Relaxed structures: MnPt14Pd

One point defect at a time was put into MnPt14Pd: Pd-on-Pt antisite (site 2 of 5); Pt vacancy (site 3 of 5); Pt vacancy (site 4 of 5). The perfect cell has 32 atoms. Its lattice was held, and the atoms relaxed.

MnPt14Pd (P4/mmm), spin-polarized, relaxed in r2SCAN:
{"group": "P4/mmm", "cell": {"a": 5.54, "c": 7.919}, "sites": [["Mn", "1a", 0, 0, 0], ["Pd", "1c", 0.5, 0.5, 0], ["Pt", "1b", 0, 0, 0.5], ["Pt", "1d", 0.5, 0.5, 0.5], ["Pt", "2e", 0, 0.5, 0.5], ["Pt", "2f", 0, 0.5, 0], ["Pt", "8r", 0.2486, 0.2486, 0.2464]]}

MnPt14Pd (P4/mmm), spin-polarized, relaxed in r2SCAN+rVV10:
{"group": "P4/mmm", "cell": {"a": 5.52, "c": 7.884}, "sites": [["Mn", "1a", 0, 0, 0], ["Pd", "1c", 0.5, 0.5, 0], ["Pt", "1b", 0, 0, 0.5], ["Pt", "1d", 0.5, 0.5, 0.5], ["Pt", "2e", 0, 0.5, 0.5], ["Pt", "2f", 0, 0.5, 0], ["Pt", "8r", 0.2486, 0.2486, 0.2464]]}

A neutral Pd-on-Pt antisite (site 2 of 5) in MnPt14Pd (P4/mmm), 32-atom cell, spin-polarized, relaxed in r2SCAN:
{"group": "I4/mmm", "cell": {"a": 7.835, "c": 15.838}, "sites": [["Mn", "4d", 0, 0.5, 0.25], ["Pd", "2b", 0, 0, 0.5], ["Pd", "4e", 0, 0, 0.2498], ["Pt", "2a", 0, 0, 0], ["Pt", "4c", 0, 0.5, 0], ["Pt", "8f", 0.25, 0.25, 0.25], ["Pt", "8h", 0.2499, 0.2499, 0], ["Pt", "16n", 0, 0.2509, 0.3732], ["Pt", "16n", 0, 0.2519, 0.1266]]}

A neutral Pd-on-Pt antisite (site 2 of 5) in MnPt14Pd (P4/mmm), 32-atom cell, spin-polarized, relaxed in PBEsol:
{"group": "I4/mmm", "cell": {"a": 7.797, "c": 15.662}, "sites": [["Mn", "4d", 0, 0.5, 0.25], ["Pd", "2b", 0, 0, 0.5], ["Pd", "4e", 0, 0, 0.2499], ["Pt", "2a", 0, 0, 0], ["Pt", "4c", 0, 0.5, 0], ["Pt", "8f", 0.25, 0.25, 0.25], ["Pt", "8h", 0.2499, 0.2499, 0.5], ["Pt", "16n", 0, 0.2515, 0.373], ["Pt", "16n", 0, 0.2522, 0.1269]]}

A neutral Pd-on-Pt antisite (site 2 of 5) in MnPt14Pd (P4/mmm), 32-atom cell, spin-polarized, relaxed in r2SCAN+rVV10:
{"group": "I4/mmm", "cell": {"a": 7.806, "c": 15.767}, "sites": [["Mn", "4d", 0, 0.5, 0.25], ["Pd", "2b", 0, 0, 0.5], ["Pd", "4e", 0, 0, 0.2498], ["Pt", "2a", 0, 0, 0], ["Pt", "4c", 0, 0.5, 0], ["Pt", "8f", 0.25, 0.25, 0.25], ["Pt", "8h", 0.25, 0.25, 0.5], ["Pt", "16n", 0, 0.2509, 0.3732], ["Pt", "16n", 0, 0.2518, 0.1266]]}

A neutral Pt vacancy (site 3 of 5) in MnPt14Pd (P4/mmm), 32-atom cell, spin-polarized, relaxed in r2SCAN:
{"group": "Fmmm", "cell": {"a": 11.08, "b": 11.08, "c": 15.838}, "sites": [["Mn", "8d", 0.25, 0, 0.25], ["Pd", "8c", 0, 0.25, 0.25], ["Pt", "4b", 0, 0, 0.5], ["Pt", "8e", 0.25, 0.25, 0], ["Pt", "8f", 0.25, 0.25, 0.25], ["Pt", "8g", 0.2417, 0, 0], ["Pt", "8h", 0, 0.2463, 0], ["Pt", "8i", 0, 0, 0.251], ["Pt", "32p", 0.1222, 0.1221, 0.1242], ["Pt", "32p", 0.1275, 0.1249, 0.3747]]}

A neutral Pt vacancy (site 3 of 5) in MnPt14Pd (P4/mmm), 32-atom cell, spin-polarized, relaxed in PBEsol:
{"group": "Fmmm", "cell": {"a": 11.026, "b": 11.026, "c": 15.662}, "sites": [["Mn", "8d", 0.25, 0, 0.25], ["Pd", "8c", 0, 0.25, 0.25], ["Pt", "4b", 0, 0, 0.5], ["Pt", "8e", 0.25, 0.25, 0], ["Pt", "8f", 0.25, 0.25, 0.25], ["Pt", "8g", 0.242, 0, 0], ["Pt", "8h", 0, 0.2457, 0], ["Pt", "8i", 0, 0, 0.2507], ["Pt", "32p", 0.1228, 0.1222, 0.1247], ["Pt", "32p", 0.1274, 0.1245, 0.3743]]}

A neutral Pt vacancy (site 3 of 5) in MnPt14Pd (P4/mmm), 32-atom cell, spin-polarized, relaxed in r2SCAN+rVV10:
{"group": "Fmmm", "cell": {"a": 11.04, "b": 11.04, "c": 15.767}, "sites": [["Mn", "8d", 0.25, 0, 0.25], ["Pd", "8c", 0, 0.25, 0.25], ["Pt", "4b", 0, 0, 0.5], ["Pt", "8e", 0.25, 0.25, 0], ["Pt", "8f", 0.25, 0.25, 0.25], ["Pt", "8g", 0.2414, 0, 0], ["Pt", "8h", 0, 0.2453, 0], ["Pt", "8i", 0, 0, 0.2511], ["Pt", "32p", 0.1223, 0.1221, 0.1242], ["Pt", "32p", 0.1273, 0.1249, 0.3748]]}

A neutral Pt vacancy (site 4 of 5) in MnPt14Pd (P4/mmm), 32-atom cell, spin-polarized, relaxed in r2SCAN:
{"group": "Fmmm", "cell": {"a": 11.08, "b": 11.08, "c": 15.838}, "sites": [["Mn", "8g", 0.242, 0, 0], ["Pd", "8h", 0, 0.24, 0], ["Pt", "4b", 0, 0, 0.5], ["Pt", "8c", 0, 0.25, 0.25], ["Pt", "8d", 0.25, 0, 0.25], ["Pt", "8e", 0.25, 0.25, 0], ["Pt", "8f", 0.25, 0.25, 0.25], ["Pt", "8i", 0, 0, 0.2511], ["Pt", "32p", 0.1234, 0.1214, 0.1226], ["Pt", "32p", 0.1262, 0.1258, 0.3779]]}

A neutral Pt vacancy (site 4 of 5) in MnPt14Pd (P4/mmm), 32-atom cell, spin-polarized, relaxed in PBEsol:
{"group": "Fmmm", "cell": {"a": 11.026, "b": 11.026, "c": 15.662}, "sites": [["Mn", "8g", 0.2435, 0, 0], ["Pd", "8h", 0, 0.2416, 0], ["Pt", "4b", 0, 0, 0.5], ["Pt", "8c", 0, 0.25, 0.25], ["Pt", "8d", 0.25, 0, 0.25], ["Pt", "8e", 0.25, 0.25, 0], ["Pt", "8f", 0.25, 0.25, 0.25], ["Pt", "8i", 0, 0, 0.2504], ["Pt", "32p", 0.1237, 0.1212, 0.1215], ["Pt", "32p", 0.1265, 0.1254, 0.378]]}

A neutral Pt vacancy (site 4 of 5) in MnPt14Pd (P4/mmm), 32-atom cell, spin-polarized, relaxed in r2SCAN+rVV10:
{"group": "Fmmm", "cell": {"a": 11.04, "b": 11.04, "c": 15.767}, "sites": [["Mn", "8g", 0.242, 0, 0], ["Pd", "8h", 0, 0.2402, 0], ["Pt", "4b", 0, 0, 0.5], ["Pt", "8c", 0, 0.25, 0.25], ["Pt", "8d", 0.25, 0, 0.25], ["Pt", "8e", 0.25, 0.25, 0], ["Pt", "8f", 0.25, 0.25, 0.25], ["Pt", "8i", 0, 0, 0.251], ["Pt", "32p", 0.1233, 0.1214, 0.1224], ["Pt", "32p", 0.1262, 0.1258, 0.3779]]}
